Trigonal Cd3Sn4S3Se4 from first principles

This crystal was derived from Mg3Pb4S3Se4 (R3m; itself made from PbSe by substitution) by replacing Mg by Cd, then replacing Pb by Sn.

How was it computed?
The geometry is from r2SCAN (VASP, 450 eV cutoff) under symmetry constraints. Values from PBEsol (VASP) and the machine-learned potential MACE-MPA-0 follow a separate relaxation.

Computing times, on virtual CPUs of a shared Intel Xeon server
Method | k-points | One run
r2SCAN (VASP) | 8×8×8 | 6.1 min on 16 CPUs
PBEsol (VASP) | 8×8×8 | 3.1 min on 8 CPUs
MACE-MPA-0 | n/a | under 1 s on 1 CPU
One run is the wall time to compute the 14-atom cell from scratch, at fixed geometry with those k-points, plus any analysis of its bands, orbitals and charges, which differs between methods.

A machine-learned potential finds that this structure, once disturbed, distorts and gains at least 46 meV per atom. The formation energy's elemental references include the S8 molecule.

Where are the atoms?
data_Cd3Sn4S3Se4
_symmetry_space_group_name_H-M 'R3m'
_symmetry_Int_Tables_number 160
_cell_length_a 4.098
_cell_length_b 4.098
_cell_length_c 70.06
_cell_angle_alpha 90
_cell_angle_beta 90
_cell_angle_gamma 120
loop_
_atom_site_label
_atom_site_fract_x
_atom_site_fract_y
_atom_site_fract_z
Cd1 0 0 0.9986
Cd2 0 0 0.8531
Cd3 0 0 0.1439
S1 0 0 0.645
S2 0 0 0.4993
S3 0 0 0.7902
Se1 0 0 0.9284
Se2 0 0 0.2101
Se3 0 0 0.0739
Se4 0 0 0.3554
Sn1 0 0 0.2869
Sn2 0 0 0.5686
Sn3 0 0 0.4325
Sn4 0 0 0.7143

What does the calculation predict?
Band gap (eV): r2SCAN gives 0.15, PBEsol gives 0.00
Formation energy (eV/atom): r2SCAN gives −0.505, PBEsol gives −0.459, MACE-MPA-0 gives −0.446
Volume per atom (Å³): r2SCAN gives 24.26, PBEsol gives 23.48, MACE-MPA-0 gives 24.73

What is known of its stability?
At 0 K, MACE-MPA-0 finds a vibration that is very soft or unstable.